Relaxed structures: LaB6

Biaxial strain was applied to LaB6 in the (001) plane. Positive strain is tensile. The atoms and the rest of the lattice relaxed, so that the only stress is the imposed one.

LaB6 (Pm-3m), -1.5% biaxial strain in the (001) plane, relaxed in PBEsol (VASP):
{"group": "P4/mmm", "cell": {"a": 4.069, "c": 4.138}, "sites": [["B", "2h", 0.5, 0.5, 0.1993], ["B", "4o", 0.1992, 0.5, 0.5], ["La", "1a", 0, 0, 0]]}

LaB6 (Pm-3m), +1.5% biaxial strain in the (001) plane, relaxed in PBEsol (VASP):
{"group": "P4/mmm", "cell": {"a": 4.193, "c": 4.124}, "sites": [["B", "2h", 0.5, 0.5, 0.1998], ["B", "4o", 0.2, 0.5, 0.5], ["La", "1a", 0, 0, 0]]}

LaB6 (Pm-3m), +3% biaxial strain in the (001) plane, relaxed in PBEsol (VASP):
{"group": "P4/mmm", "cell": {"a": 4.255, "c": 4.118}, "sites": [["B", "2h", 0.5, 0.5, 0.2001], ["B", "4o", 0.2006, 0.5, 0.5], ["La", "1a", 0, 0, 0]]}

LaB6 (Pm-3m), +3% biaxial strain in the (001) plane, other dimensions held, relaxed in PBEsol (VASP):
{"group": "P4/mmm", "cell": {"a": 4.255, "c": 4.131}, "sites": [["B", "2h", 0.5, 0.5, 0.2001], ["B", "4o", 0.2006, 0.5, 0.5], ["La", "1a", 0, 0, 0]]}
